Relaxed structures: KLaS2

Films of KLaS2 were cut with (10-10) or (11-20) faces. Each has the bulk's composition, and bare surfaces. The in-plane lattice was held at the bulk's, and all atoms relaxed.

KLaS2 (R-3m), relaxed in r2SCAN+D3(BJ):
{"group": "R-3m", "cell": {"a": 4.269, "c": 21.734}, "sites": [["K", "3a", 0, 0, 0], ["La", "3b", 0, 0, 0.5], ["S", "6c", 0, 0, 0.2374]]}

The (11-20) surface of KLaS2 (R-3m), 12.7 Å film, relaxed in HSE06:
24
Lattice="7.7503 0.0164 0 -2.3809 7.0246 0 0 0 23.6076" pbc="T T F"
S 1.722 1.721 6.51
K -1.19 3.512 6.461
S 3.648 5.32 6.51
La 3.875 0.008 6.724
La 2.685 3.52 8.439
K 0 0 8.537
S 4.974 1.691 8.585
S 0.395 5.35 8.585
S 1.643 1.857 10.73
S 3.727 5.183 10.73
La 3.875 0.008 10.827
K -1.19 3.512 10.773
K 0 0 12.834
La 2.685 3.52 12.781
S 4.917 1.671 12.877
S 0.452 5.37 12.877
S 1.586 1.838 15.022
S 3.784 5.203 15.022
K -1.19 3.512 15.071
La 3.875 0.008 15.169
La 2.685 3.52 16.884
K 0 0 17.147
S 4.838 1.808 17.098
S 0.531 5.233 17.098

The (11-20) surface of KLaS2 (R-3m), 12.7 Å film, relaxed in PBEsol:
24
Lattice="7.6315 0 0 -2.3591 6.9602 0 0 0 23.6076" pbc="T T F"
K -1.18 3.48 6.526
S 1.678 1.702 6.574
S 3.594 5.259 6.574
La 3.816 0 6.737
La 2.636 3.48 8.493
K 0 0 8.588
S 4.898 1.656 8.612
S 0.375 5.305 8.612
S 1.606 1.835 10.743
S 3.666 5.125 10.743
La 3.816 0 10.819
K -1.18 3.48 10.776
K 0 0 12.832
La 2.636 3.48 12.789
S 4.846 1.645 12.864
S 0.426 5.316 12.864
S 1.554 1.825 14.995
K -1.18 3.48 15.019
S 3.718 5.136 14.995
La 3.816 0 15.114
La 2.636 3.48 16.87
S 4.774 1.778 17.033
S 0.499 5.182 17.033
K 0 0 17.082

The (11-20) surface of KLaS2 (R-3m), 12.7 Å film, relaxed in r2SCAN:
24
Lattice="7.725 0.0023 0 -2.386 7.0395 0 0 0 23.6076" pbc="T T F"
S 1.7 1.719 6.508
K -1.193 3.52 6.454
S 3.64 5.323 6.508
La 3.863 0.001 6.694
La 2.67 3.521 8.442
K 0 0 8.552
S 4.965 1.684 8.575
S 0.374 5.358 8.575
S 1.622 1.854 10.731
S 3.717 5.188 10.731
La 3.863 0.001 10.815
K -1.193 3.52 10.763
K 0 0 12.844
La 2.67 3.521 12.792
S 4.91 1.668 12.876
S 0.429 5.374 12.876
S 1.567 1.838 15.032
S 3.772 5.203 15.032
K -1.193 3.52 15.056
La 3.863 0.001 15.166
La 2.67 3.521 16.914
S 4.832 1.803 17.099
S 0.507 5.238 17.099
K 0 0 17.154

The (11-20) surface of KLaS2 (R-3m), 12.7 Å film, relaxed in r2SCAN+D3(BJ):
24
Lattice="7.6522 -0.0089 0 -2.3736 7.0031 0 0 0 23.6076" pbc="T T F"
S 1.665 1.708 6.517
K -1.187 3.502 6.459
S 3.613 5.286 6.517
La 3.826 -0.004 6.697
La 2.639 3.497 8.457
K 0 0 8.576
S 4.927 1.667 8.587
S 0.352 5.327 8.587
S 1.59 1.839 10.735
S 3.689 5.155 10.735
La 3.826 -0.004 10.814
K -1.187 3.502 10.766
K 0 0 12.842
La 2.639 3.497 12.794
S 4.875 1.653 12.873
S 0.403 5.341 12.873
S 1.539 1.825 15.021
K -1.187 3.502 15.031
S 3.74 5.169 15.021
La 3.826 -0.004 15.151
La 2.639 3.497 16.911
K 0 0 17.148
S 4.8 1.785 17.09
S 0.478 5.21 17.09
